Relaxed structures: In2Al2PAs3

Biaxial strain was applied to In2Al2PAs3 in the (10-10) plane. Positive strain is tensile. The atoms and the rest of the lattice relaxed, so that the only stress is the imposed one.

In2Al2PAs3 (P3m1), relaxed in HSE06:
{"group": "P3m1", "cell": {"a": 4.121, "c": 13.552}, "sites": [["Al", "1b", "1/3", "2/3", 0.505], ["Al", "1b", "1/3", "2/3", 0.9977], ["As", "1b", "1/3", "2/3", 0.179], ["As", "1c", "2/3", "1/3", 0.448], ["As", "1c", "2/3", "1/3", 0.9411], ["In", "1c", "2/3", "1/3", 0.2532], ["In", "1c", "2/3", "1/3", 0.7458], ["P", "1b", "1/3", "2/3", 0.6801]]}

In2Al2PAs3 (P3m1), -2.4% biaxial strain in the (10-10) plane, relaxed in HSE06:
{"group": "Cm", "cell": {"a": 7.261, "b": 4.022, "c": 13.227, "beta": 90.04}, "sites": [["Al", "2a", 0.3312, 0, 0.9965], ["Al", "2a", 0.3317, 0, 0.504], ["As", "2a", 0.1604, 0.5, 0.9421], ["As", "2a", 0.1609, 0.5, 0.449], ["As", "2a", 0.3404, 0, 0.1795], ["In", "2a", 0.1677, 0.5, 0.7452], ["In", "2a", 0.1681, 0.5, 0.2526], ["P", "2a", 0.3396, 0, 0.6809]]}

In2Al2PAs3 (P3m1), -2.4% biaxial strain in the (10-10) plane, relaxed in PBEsol:
{"group": "Cm", "cell": {"a": 7.25, "b": 4.011, "c": 13.189, "beta": 90.04}, "sites": [["Al", "2a", 0.3304, 0, 0.9961], ["Al", "2a", 0.331, 0, 0.5037], ["As", "2a", 0.1593, 0.5, 0.9422], ["As", "2a", 0.1599, 0.5, 0.4492], ["As", "2a", 0.3417, 0, 0.1794], ["In", "2a", 0.1683, 0.5, 0.7452], ["In", "2a", 0.1691, 0.5, 0.2528], ["P", "2a", 0.3404, 0, 0.6811]]}

In2Al2PAs3 (P3m1), -2.4% biaxial strain in the (10-10) plane, relaxed in r2SCAN:
{"group": "Cm", "cell": {"a": 7.257, "b": 4.02, "c": 13.238, "beta": 90.04}, "sites": [["Al", "2a", 0.3312, 0, 0.9966], ["Al", "2a", 0.3317, 0, 0.5039], ["As", "2a", 0.1604, 0.5, 0.9423], ["As", "2a", 0.1609, 0.5, 0.449], ["As", "2a", 0.3405, 0, 0.1792], ["In", "2a", 0.1677, 0.5, 0.7455], ["In", "2a", 0.1681, 0.5, 0.2527], ["P", "2a", 0.3396, 0, 0.6806]]}

In2Al2PAs3 (P3m1), -1.2% biaxial strain in the (10-10) plane, relaxed in HSE06:
{"group": "Cm", "cell": {"a": 7.198, "b": 4.072, "c": 13.39, "beta": 90.02}, "sites": [["Al", "2a", 0.3324, 0, 0.9971], ["Al", "2a", 0.3326, 0, 0.5045], ["As", "2a", 0.1637, 0.5, 0.9416], ["As", "2a", 0.164, 0.5, 0.4484], ["As", "2a", 0.3367, 0, 0.1792], ["In", "2a", 0.1671, 0.5, 0.7455], ["In", "2a", 0.1672, 0.5, 0.2529], ["P", "2a", 0.3363, 0, 0.6805]]}

In2Al2PAs3 (P3m1), -1.2% biaxial strain in the (10-10) plane, relaxed in PBEsol:
{"group": "Cm", "cell": {"a": 7.182, "b": 4.061, "c": 13.352, "beta": 90.01}, "sites": [["Al", "2a", 0.3321, 0, 0.9968], ["Al", "2a", 0.3324, 0, 0.5043], ["As", "2a", 0.1632, 0.5, 0.9416], ["As", "2a", 0.1635, 0.5, 0.4486], ["As", "2a", 0.3372, 0, 0.1792], ["In", "2a", 0.1673, 0.5, 0.7456], ["In", "2a", 0.1676, 0.5, 0.2532], ["P", "2a", 0.3367, 0, 0.6806]]}

In2Al2PAs3 (P3m1), -1.2% biaxial strain in the (10-10) plane, relaxed in r2SCAN:
{"group": "Cm", "cell": {"a": 7.193, "b": 4.069, "c": 13.401, "beta": 90.02}, "sites": [["Al", "2a", 0.3324, 0, 0.9972], ["Al", "2a", 0.3326, 0, 0.5044], ["As", "2a", 0.1637, 0.5, 0.9418], ["As", "2a", 0.1639, 0.5, 0.4484], ["As", "2a", 0.3367, 0, 0.1789], ["In", "2a", 0.1671, 0.5, 0.7459], ["In", "2a", 0.1672, 0.5, 0.253], ["P", "2a", 0.3363, 0, 0.6802]]}

In2Al2PAs3 (P3m1), +1.2% biaxial strain in the (10-10) plane, relaxed in HSE06:
{"group": "Cm", "cell": {"a": 7.082, "b": 4.171, "c": 13.715, "beta": 90.02}, "sites": [["Al", "2a", 0.166, 0.5, 0.9982], ["Al", "2a", 0.1662, 0.5, 0.5055], ["As", "2a", 0.1697, 0.5, 0.1788], ["As", "2a", 0.3307, 0, 0.9407], ["As", "2a", 0.3309, 0, 0.4476], ["In", "2a", 0.3336, 0, 0.746], ["In", "2a", 0.3336, 0, 0.2534], ["P", "2a", 0.1694, 0.5, 0.6797]]}

In2Al2PAs3 (P3m1), +1.2% biaxial strain in the (10-10) plane, relaxed in PBEsol:
{"group": "Cm", "cell": {"a": 7.059, "b": 4.159, "c": 13.676, "beta": 90.01}, "sites": [["Al", "2a", 0.1657, 0.5, 0.9979], ["Al", "2a", 0.166, 0.5, 0.5053], ["As", "2a", 0.1701, 0.5, 0.1787], ["As", "2a", 0.3303, 0, 0.9406], ["As", "2a", 0.3306, 0, 0.4476], ["In", "2a", 0.3337, 0, 0.7462], ["In", "2a", 0.3339, 0, 0.2537], ["P", "2a", 0.1697, 0.5, 0.6798]]}

In2Al2PAs3 (P3m1), +1.2% biaxial strain in the (10-10) plane, relaxed in r2SCAN:
{"group": "Cm", "cell": {"a": 7.078, "b": 4.168, "c": 13.727, "beta": 90.02}, "sites": [["Al", "2a", 0.1659, 0.5, 0.9982], ["Al", "2a", 0.1661, 0.5, 0.5053], ["As", "2a", 0.1697, 0.5, 0.1784], ["As", "2a", 0.3307, 0, 0.9409], ["As", "2a", 0.3309, 0, 0.4476], ["In", "2a", 0.3336, 0, 0.7464], ["In", "2a", 0.3337, 0, 0.2535], ["P", "2a", 0.1694, 0.5, 0.6794]]}

In2Al2PAs3 (P3m1), +2.4% biaxial strain in the (10-10) plane, relaxed in HSE06:
{"group": "Cm", "cell": {"a": 7.03, "b": 4.22, "c": 13.878, "beta": 90.03}, "sites": [["Al", "2a", 0.1654, 0.5, 0.9986], ["Al", "2a", 0.1658, 0.5, 0.5059], ["As", "2a", 0.1724, 0.5, 0.1786], ["As", "2a", 0.3284, 0, 0.9403], ["As", "2a", 0.3287, 0, 0.4473], ["In", "2a", 0.3337, 0, 0.7462], ["In", "2a", 0.3337, 0, 0.2536], ["P", "2a", 0.1719, 0.5, 0.6794]]}

In2Al2PAs3 (P3m1), +2.4% biaxial strain in the (10-10) plane, relaxed in PBEsol:
{"group": "Cm", "cell": {"a": 7.002, "b": 4.209, "c": 13.838, "beta": 90.02}, "sites": [["Al", "2a", 0.1651, 0.5, 0.9984], ["Al", "2a", 0.1656, 0.5, 0.5057], ["As", "2a", 0.1732, 0.5, 0.1785], ["As", "2a", 0.3277, 0, 0.9402], ["As", "2a", 0.3282, 0, 0.4472], ["In", "2a", 0.3338, 0, 0.7464], ["In", "2a", 0.3342, 0, 0.2539], ["P", "2a", 0.1723, 0.5, 0.6795]]}

In2Al2PAs3 (P3m1), +2.4% biaxial strain in the (10-10) plane, relaxed in r2SCAN:
{"group": "Cm", "cell": {"a": 7.025, "b": 4.218, "c": 13.89, "beta": 90.03}, "sites": [["Al", "2a", 0.3343, 0, 0.4943], ["Al", "2a", 0.3346, 0, 0.0013], ["As", "2a", 0.1713, 0.5, 0.5527], ["As", "2a", 0.1717, 0.5, 0.0594], ["As", "2a", 0.3275, 0, 0.8217], ["In", "2a", 0.1662, 0.5, 0.7463], ["In", "2a", 0.1663, 0.5, 0.2535], ["P", "2a", 0.3281, 0, 0.3209]]}

In2Al2PAs3 (P3m1), +2.4% biaxial strain in the (10-10) plane, other dimensions held, relaxed in HSE06:
{"group": "Cm", "cell": {"a": 7.138, "b": 4.22, "c": 13.878, "beta": 90.0}, "sites": [["Al", "2a", 0.1659, 0.5, 0.9985], ["Al", "2a", 0.1661, 0.5, 0.5058], ["As", "2a", 0.17, 0.5, 0.179], ["As", "2a", 0.3305, 0, 0.9406], ["As", "2a", 0.3307, 0, 0.4475], ["In", "2a", 0.3335, 0, 0.7457], ["In", "2a", 0.3335, 0, 0.2531], ["P", "2a", 0.1697, 0.5, 0.6797]]}

In2Al2PAs3 (P3m1), +2.4% biaxial strain in the (10-10) plane, other dimensions held, relaxed in PBEsol:
{"group": "Cm", "cell": {"a": 7.119, "b": 4.209, "c": 13.838, "beta": 90.0}, "sites": [["Al", "2a", 0.1657, 0.5, 0.9982], ["Al", "2a", 0.166, 0.5, 0.5056], ["As", "2a", 0.1703, 0.5, 0.179], ["As", "2a", 0.3302, 0, 0.9405], ["As", "2a", 0.3305, 0, 0.4475], ["In", "2a", 0.3336, 0, 0.7459], ["In", "2a", 0.3338, 0, 0.2534], ["P", "2a", 0.1699, 0.5, 0.6798]]}

In2Al2PAs3 (P3m1), +2.4% biaxial strain in the (10-10) plane, other dimensions held, relaxed in r2SCAN:
{"group": "Cm", "cell": {"a": 7.134, "b": 4.218, "c": 13.89, "beta": 90.0}, "sites": [["Al", "2a", 0.3339, 0, 0.4944], ["Al", "2a", 0.3341, 0, 0.0015], ["As", "2a", 0.1693, 0.5, 0.5525], ["As", "2a", 0.1695, 0.5, 0.0592], ["As", "2a", 0.3299, 0, 0.8213], ["In", "2a", 0.1664, 0.5, 0.7468], ["In", "2a", 0.1665, 0.5, 0.2539], ["P", "2a", 0.3303, 0, 0.3206]]}
